Relaxed structures: SnPbSb2O4Cl2

Superlattices of SnPbSb2O4Cl2 and SnPbBi2O4Cl2 were built with (100) interfaces. Each has n planes of Sb and then n of Bi, and n was varied. Indices refer to the conventional cell of the ordered crystal (Amm2). Each stands free: its atoms and lattice relaxed, so the two kinds of layer share one in-plane lattice. The two pure crystals are given unstrained, in the same structure.

SnPbSb2O4Cl2 (Amm2), relaxed in r2SCAN (VASP):
{"group": "Amm2", "cell": {"a": 5.433, "b": 5.546, "c": 12.393}, "sites": [["Cl", "2a", 0, 0, 0.7557], ["Cl", "2b", 0.5, 0, 0.266], ["O", "8f", 0.2531, 0.2301, 0.0013], ["Pb", "2a", 0, 0, 0.3745], ["Sb", "2a", 0, 0, 0.0791], ["Sb", "2b", 0.5, 0, 0.9175], ["Sn", "2b", 0.5, 0, 0.6021]]}

SnPbSb2O4Cl2 (Amm2), relaxed in LAK (VASP):
{"group": "Amm2", "cell": {"a": 5.467, "b": 5.59, "c": 12.798}, "sites": [["Cl", "2a", 0, 0, 0.7576], ["Cl", "2b", 0.5, 0, 0.2675], ["O", "8f", 0.253, 0.2288, 0.0008], ["Pb", "2a", 0, 0, 0.3765], ["Sb", "2a", 0, 0, 0.0766], ["Sb", "2b", 0.5, 0, 0.9196], ["Sn", "2b", 0.5, 0, 0.599]]}

SnPbSb2O4Cl2 (Amm2), relaxed in LDA (CP2K):
{"group": "Amm2", "cell": {"a": 5.407, "b": 5.465, "c": 11.865}, "sites": [["Cl", "2a", 0, 0, 0.7512], ["Cl", "2b", 0.5, 0, 0.2619], ["O", "8f", 0.2526, 0.2359, 0.0009], ["Pb", "2a", 0, 0, 0.3802], ["Sb", "2a", 0, 0, 0.0859], ["Sb", "2b", 0.5, 0, 0.9103], ["Sn", "2b", 0.5, 0, 0.6068]]}

SnPbBiSbO4Cl2 (Amm2), 1 + 1 superlattice, relaxed in PBEsol (VASP):
{"group": "Amm2", "cell": {"a": 5.477, "b": 5.523, "c": 12.183}, "sites": [["Bi", "2b", 0.5, 0, 0.9003], ["Cl", "2a", 0, 0, 0.7645], ["Cl", "2b", 0.5, 0, 0.2724], ["O", "8f", 0.2488, 0.2375, 0.0017], ["Pb", "2a", 0, 0, 0.3796], ["Sb", "2a", 0, 0, 0.0799], ["Sn", "2b", 0.5, 0, 0.5967]]}

SnPbBiSbO4Cl2 (Amm2), 1 + 1 superlattice, relaxed in LAK (VASP):
{"group": "Amm2", "cell": {"a": 5.529, "b": 5.589, "c": 12.957}, "sites": [["Bi", "2b", 0.5, 0, 0.9056], ["Cl", "2a", 0, 0, 0.7696], ["Cl", "2b", 0.5, 0, 0.2774], ["O", "8f", 0.2478, 0.2353, 0.0003], ["Pb", "2a", 0, 0, 0.3825], ["Sb", "2a", 0, 0, 0.0734], ["Sn", "2b", 0.5, 0, 0.5903]]}

SnPbBiSbO4Cl2 (Amm2), 1 + 1 superlattice, relaxed in LDA (CP2K):
{"group": "Amm2", "cell": {"a": 5.45, "b": 5.475, "c": 11.964}, "sites": [["Bi", "2b", 0.5, 0, 0.8975], ["Cl", "2a", 0, 0, 0.7616], ["Cl", "2b", 0.5, 0, 0.269], ["O", "8f", 0.2493, 0.2409, 0.0016], ["Pb", "2a", 0, 0, 0.3835], ["Sb", "2a", 0, 0, 0.0838], ["Sn", "2b", 0.5, 0, 0.5981]]}

SnPbBiSbO4Cl2 (Cm), 2 + 2 superlattice, relaxed in PBEsol (VASP):
{"group": "Cm", "cell": {"a": 12.136, "b": 5.525, "c": 10.953, "beta": 90.06}, "sites": [["Bi", "2a", 0.0972, 0, 0.3795], ["Bi", "2a", 0.3965, 0.5, 0.6232], ["Cl", "2a", 0.2482, 0.5, 0.3787], ["Cl", "2a", 0.2566, 0, 0.129], ["Cl", "2a", 0.2594, 0.5, 0.871], ["Cl", "2a", 0.2668, 0, 0.6207], ["O", "4b", 0.0006, 0.2432, 0.5025], ["O", "4b", 0.0015, 0.2317, 0.001], ["O", "4b", 0.0075, 0.2375, 0.2436], ["O", "4b", 0.495, 0.2621, 0.7528], ["Pb", "2a", 0.3742, 0, 0.881], ["Pb", "2a", 0.3913, 0, 0.369], ["Sb", "2a", 0.0775, 0, 0.8714], ["Sb", "2a", 0.42, 0.5, 0.1266], ["Sn", "2a", 0.0935, 0.5, 0.6298], ["Sn", "2a", 0.1095, 0.5, 0.1204]]}

SnPbBiSbO4Cl2 (Cm), 2 + 2 superlattice, relaxed in LAK (VASP):
{"group": "Cm", "cell": {"a": 12.857, "b": 5.598, "c": 11.061, "beta": 90.06}, "sites": [["Bi", "2a", 0.0926, 0, 0.3801], ["Bi", "2a", 0.4015, 0.5, 0.6229], ["Cl", "2a", 0.2496, 0.5, 0.3811], ["Cl", "2a", 0.2584, 0, 0.1312], ["Cl", "2a", 0.2657, 0.5, 0.868], ["Cl", "2a", 0.2722, 0, 0.6189], ["O", "4b", 0.0006, 0.2422, 0.5026], ["O", "4b", 0.0087, 0.2355, 0.2423], ["O", "4b", 0.4927, 0.2646, 0.7537], ["O", "4b", 0.4999, 0.2719, 0.001], ["Pb", "2a", 0.3754, 0, 0.8819], ["Pb", "2a", 0.3951, 0, 0.3684], ["Sb", "2a", 0.0703, 0, 0.8709], ["Sb", "2a", 0.4259, 0.5, 0.127], ["Sn", "2a", 0.0869, 0.5, 0.6307], ["Sn", "2a", 0.1028, 0.5, 0.1195]]}

SnPbBiSbO4Cl2 (Cm), 2 + 2 superlattice, relaxed in LDA (CP2K):
{"group": "Cm", "cell": {"a": 11.936, "b": 5.477, "c": 10.903, "beta": 90.02}, "sites": [["Bi", "2a", 0.0996, 0, 0.6208], ["Bi", "2a", 0.3937, 0.5, 0.377], ["Cl", "2a", 0.2491, 0.5, 0.6224], ["Cl", "2a", 0.2569, 0, 0.8715], ["Cl", "2a", 0.2575, 0.5, 0.1281], ["Cl", "2a", 0.264, 0, 0.3783], ["O", "4b", 0.0004, 0.2463, 0.4977], ["O", "4b", 0.001, 0.2355, 0.9991], ["O", "4b", 0.0067, 0.2408, 0.7555], ["O", "4b", 0.4953, 0.2588, 0.2479], ["Pb", "2a", 0.3784, 0, 0.1193], ["Pb", "2a", 0.3937, 0, 0.6302], ["Sb", "2a", 0.0811, 0, 0.1288], ["Sb", "2a", 0.4157, 0.5, 0.873], ["Sn", "2a", 0.0944, 0.5, 0.3707], ["Sn", "2a", 0.1092, 0.5, 0.8796]]}

SnPbBi2O4Cl2 (Amm2), relaxed in PBEsol (VASP):
{"group": "Amm2", "cell": {"a": 5.538, "b": 5.55, "c": 12.117}, "sites": [["Bi", "2a", 0, 0, 0.092], ["Bi", "2b", 0.5, 0, 0.9017], ["Cl", "2a", 0, 0, 0.7563], ["Cl", "2b", 0.5, 0, 0.2618], ["O", "8f", 0.2542, 0.243, 0.0009], ["Pb", "2a", 0, 0, 0.3878], ["Sn", "2b", 0.5, 0, 0.597]]}

SnPbBi2O4Cl2 (Amm2), relaxed in LAK (VASP):
{"group": "Amm2", "cell": {"a": 5.609, "b": 5.627, "c": 12.769}, "sites": [["Bi", "2a", 0, 0, 0.0863], ["Bi", "2b", 0.5, 0, 0.907], ["Cl", "2a", 0, 0, 0.7598], ["Cl", "2b", 0.5, 0, 0.2648], ["O", "8f", 0.2545, 0.2416, 0.0001], ["Pb", "2a", 0, 0, 0.3905], ["Sn", "2b", 0.5, 0, 0.5912]]}

SnPbBi2O4Cl2 (Amm2), relaxed in LDA (CP2K):
{"group": "Amm2", "cell": {"a": 5.499, "b": 5.502, "c": 11.918}, "sites": [["Bi", "2a", 0, 0, 0.0951], ["Bi", "2b", 0.5, 0, 0.8986], ["Cl", "2a", 0, 0, 0.7551], ["Cl", "2b", 0.5, 0, 0.2598], ["O", "8f", 0.2538, 0.246, 0.0007], ["Pb", "2a", 0, 0, 0.3907], ["Sn", "2b", 0.5, 0, 0.5977]]}
